Relaxed structures: KMo3Se3

In KMo3Se3, one Se atom in 12 was replaced by P, S or Cl. All runs used one cell of 28 atoms, in which the atoms and the lattice relaxed.

P substituting for Se in KMo3Se3 (P63/m), 1 in 12, relaxed in r2SCAN:
28
Lattice="0 0 8.9837 9.1503 -0.0537 0 -4.6216 7.9936 0" pbc="T T T"
Se 2.997 0.519 1.117
Mo 0.527 1.413 1.119
Se 7.204 2.27 1.111
Se 3.491 5.082 1.117
Mo 3.045 7.674 1.12
K -0.108 5.296 1.194
Mo -3.621 6.795 1.164
Mo 1.498 0.263 3.369
Mo 8.178 1.115 3.369
K 4.621 2.711 3.369
Se 1.034 2.863 3.369
P -2.767 5.791 3.369
Mo 4.007 6.517 3.369
Se 1.528 7.439 3.369
K -0.108 5.296 5.544
Se 2.997 0.519 5.621
Mo 0.527 1.413 5.619
Se 7.204 2.27 5.627
Se 3.491 5.082 5.621
Mo -3.621 6.795 5.574
Mo 3.045 7.674 5.618
Mo 1.504 0.243 7.861
Mo 8.193 1.091 7.861
K 4.581 2.637 7.861
Se 1.049 2.843 7.861
Se -2.662 5.65 7.861
Mo 4.02 6.502 7.861
Se 1.547 7.397 7.861

P substituting for Se in KMo3Se3 (P63/m), 1 in 12, relaxed in PBEsol:
28
Lattice="0 0 8.9321 8.9975 -0.0707 0 -4.5598 7.8935 0" pbc="T T T"
Se 2.97 0.491 1.112
Mo 0.538 1.413 1.113
Se 7.087 2.24 1.105
Se 3.391 5.001 1.112
Mo 2.948 7.565 1.114
K -0.125 5.218 1.199
Mo -3.568 6.688 1.153
Mo 1.502 0.254 3.35
Mo 8.032 1.107 3.35
K 4.551 2.682 3.35
Se 1.044 2.826 3.35
P -2.731 5.69 3.35
Mo 3.904 6.401 3.35
Se 1.464 7.353 3.35
K -0.125 5.218 5.5
Mo -3.568 6.688 5.546
Se 2.97 0.491 5.587
Mo 0.538 1.413 5.586
Se 7.087 2.24 5.594
Se 3.391 5.001 5.587
Mo 2.948 7.565 5.585
Mo 1.509 0.235 7.816
Mo 8.045 1.081 7.816
K 4.505 2.597 7.816
Se 1.057 2.807 7.816
Se -2.636 5.563 7.816
Mo 3.917 6.385 7.816
Se 1.481 7.305 7.816

P substituting for Se in KMo3Se3 (P63/m), 1 in 12, relaxed in r2SCAN+D3(BJ)-ATM:
28
Lattice="0 0 8.9631 9.0143 -0.0484 0 -4.549 7.8679 0" pbc="T T T"
Se 2.991 0.519 1.114
Mo 0.526 1.413 1.116
Se 7.07 2.272 1.109
Se 3.43 4.966 1.114
Mo 2.982 7.554 1.117
K -0.093 5.215 1.187
Mo -3.55 6.67 1.161
Mo 1.497 0.262 3.361
Mo 8.043 1.12 3.361
K 4.546 2.659 3.361
Se 1.033 2.858 3.361
P -2.698 5.668 3.361
Mo 3.942 6.398 3.361
Se 1.469 7.321 3.361
K -0.093 5.215 5.535
Se 2.991 0.519 5.608
Mo 0.526 1.413 5.606
Se 7.07 2.272 5.613
Se 3.43 4.966 5.608
Mo -3.55 6.67 5.562
Mo 2.982 7.554 5.605
Mo 1.502 0.244 7.843
Mo 8.056 1.096 7.843
K 4.514 2.597 7.843
Se 1.044 2.841 7.843
Se -2.592 5.531 7.843
Mo 3.957 6.383 7.843
Se 1.487 7.276 7.843

S substituting for Se in KMo3Se3 (P63/m), 1 in 12, relaxed in r2SCAN:
28
Lattice="0 0 8.9727 9.1702 -0.0065 0 -4.5908 7.9384 0" pbc="T T T"
Se 3.005 0.502 1.124
Mo 0.537 1.419 1.12
Se 7.233 2.33 1.12
Se 3.533 5.073 1.124
Mo -3.615 6.757 1.135
Mo 3.086 7.673 1.121
K -0.041 5.286 1.158
Mo 1.501 0.25 3.365
Mo 8.204 1.165 3.365
K 4.613 2.67 3.365
Se 1.058 2.851 3.365
S -2.746 5.729 3.365
Mo 4.054 6.507 3.365
Se 1.584 7.421 3.365
Se 3.005 0.502 5.606
Mo 0.537 1.419 5.609
Se 7.233 2.33 5.609
Se 3.533 5.073 5.606
K -0.041 5.286 5.572
Mo -3.615 6.757 5.594
Mo 3.086 7.673 5.609
Mo 1.506 0.243 7.851
Mo 8.208 1.158 7.851
K 4.59 2.631 7.851
Se 1.06 2.845 7.851
Se -2.643 5.591 7.851
Mo 4.058 6.499 7.851
Se 1.59 7.408 7.851

S substituting for Se in KMo3Se3 (P63/m), 1 in 12, relaxed in PBEsol:
28
Lattice="0 0 8.9229 9.0278 -0.0176 0 -4.5291 7.8302 0" pbc="T T T"
Se 2.976 0.474 1.117
Mo 0.548 1.417 1.114
Se 7.129 2.306 1.113
Se 3.44 4.992 1.117
Mo -3.559 6.638 1.129
Mo 3.001 7.563 1.115
K -0.049 5.207 1.154
Mo 1.506 0.241 3.346
Mo 8.068 1.163 3.346
K 4.548 2.639 3.346
Se 1.068 2.812 3.346
S -2.725 5.636 3.346
Mo 3.961 6.39 3.346
Se 1.531 7.333 3.346
K -0.049 5.207 5.538
Se 2.976 0.474 5.575
Mo 0.548 1.417 5.578
Se 7.129 2.306 5.579
Se 3.44 4.992 5.576
Mo -3.559 6.638 5.563
Mo 3.001 7.563 5.578
Mo 1.51 0.232 7.808
Mo 8.072 1.154 7.808
K 4.519 2.589 7.808
Se 1.069 2.805 7.808
Se -2.62 5.494 7.808
Mo 3.966 6.38 7.808
Se 1.538 7.316 7.808

S substituting for Se in KMo3Se3 (P63/m), 1 in 12, relaxed in r2SCAN+D3(BJ)-ATM:
28
Lattice="0 0 8.9519 9.0325 -0.0081 0 -4.5233 7.8196 0" pbc="T T T"
Se 2.999 0.504 1.121
Mo 0.536 1.418 1.118
Se 7.096 2.323 1.119
Se 3.466 4.957 1.121
Mo -3.547 6.639 1.132
Mo 3.017 7.552 1.118
K -0.043 5.206 1.16
Mo 1.5 0.25 3.357
Mo 8.067 1.162 3.357
K 4.546 2.631 3.357
Se 1.055 2.846 3.357
S -2.678 5.612 3.357
Mo 3.985 6.387 3.357
Se 1.52 7.299 3.357
Se 2.999 0.504 5.593
Mo 0.536 1.418 5.596
Se 7.096 2.323 5.595
Se 3.466 4.957 5.593
K -0.043 5.206 5.554
Mo -3.547 6.639 5.582
Mo 3.017 7.552 5.596
Mo 1.504 0.244 7.833
Mo 8.07 1.155 7.833
K 4.521 2.591 7.833
Se 1.054 2.842 7.833
Se -2.576 5.479 7.833
Mo 3.989 6.38 7.833
Se 1.525 7.285 7.833

Cl substituting for Se in KMo3Se3 (P63/m), 1 in 12, relaxed in r2SCAN:
28
Lattice="0 0 8.9736 9.2236 0.0563 0 -4.5632 7.8942 0" pbc="T T T"
Se 3.005 0.48 1.147
Mo 0.533 1.428 1.123
Se 7.285 2.414 1.112
Se 3.611 5.092 1.142
K 0.101 5.287 1.066
Mo -3.61 6.728 1.096
Mo 3.153 7.707 1.127
Mo 1.473 0.284 3.365
Mo 8.239 1.248 3.365
K 4.58 2.61 3.365
Se 1.045 2.864 3.365
Cl -2.659 5.596 3.365
Mo 4.086 6.552 3.365
Se 1.646 7.45 3.365
Se 3.005 0.48 5.583
Mo 0.533 1.428 5.607
Se 7.285 2.414 5.618
Se 3.611 5.092 5.588
Mo -3.61 6.728 5.634
Mo 3.153 7.707 5.603
K 0.101 5.287 5.664
Mo 1.514 0.239 7.852
Mo 8.265 1.236 7.852
K 4.614 2.633 7.852
Se 1.101 2.836 7.852
Se -2.614 5.542 7.852
Mo 4.134 6.517 7.852
Se 1.668 7.428 7.852

Cl substituting for Se in KMo3Se3 (P63/m), 1 in 12, relaxed in PBEsol:
28
Lattice="0 0 8.9268 9.0838 0.0583 0 -4.4915 7.7624 0" pbc="T T T"
Se 2.975 0.459 1.135
Mo 0.544 1.425 1.118
Se 7.184 2.402 1.108
Se 3.53 5.002 1.131
K 0.104 5.201 1.05
Mo -3.541 6.585 1.094
Mo 3.082 7.586 1.119
Mo 1.482 0.269 3.348
Mo 8.11 1.254 3.348
K 4.515 2.57 3.348
Se 1.059 2.821 3.348
Cl -2.649 5.508 3.348
Mo 4.015 6.421 3.348
Se 1.612 7.339 3.348
Se 2.975 0.459 5.56
Mo 0.544 1.425 5.577
Se 7.184 2.402 5.587
Se 3.53 5.002 5.564
K 0.104 5.201 5.645
Mo -3.541 6.585 5.601
Mo 3.082 7.586 5.576
Mo 1.516 0.227 7.811
Mo 8.129 1.245 7.811
K 4.544 2.59 7.811
Se 1.104 2.795 7.811
Se -2.583 5.417 7.811
Mo 4.053 6.388 7.811
Se 1.628 7.326 7.811

Cl substituting for Se in KMo3Se3 (P63/m), 1 in 12, relaxed in r2SCAN+D3(BJ)-ATM:
28
Lattice="0 0 8.9522 9.0833 0.05 0 -4.4984 7.7797 0" pbc="T T T"
Se 2.999 0.486 1.143
Mo 0.532 1.427 1.12
Se 7.145 2.401 1.113
Se 3.541 4.974 1.138
K 0.077 5.208 1.076
Mo -3.542 6.614 1.095
Mo 3.08 7.584 1.123
Mo 1.476 0.283 3.357
Mo 8.101 1.237 3.357
K 4.523 2.582 3.357
Se 1.042 2.859 3.357
Cl -2.587 5.487 3.357
Mo 4.016 6.428 3.357
Se 1.578 7.321 3.357
Se 2.999 0.486 5.571
Mo 0.532 1.427 5.594
Se 7.145 2.401 5.602
Se 3.541 4.974 5.576
K 0.077 5.208 5.638
Mo -3.542 6.614 5.619
Mo 3.08 7.584 5.591
Mo 1.512 0.241 7.833
Mo 8.123 1.228 7.833
K 4.542 2.593 7.833
Se 1.093 2.834 7.833
Se -2.55 5.433 7.833
Mo 4.06 6.397 7.833
Se 1.598 7.305 7.833
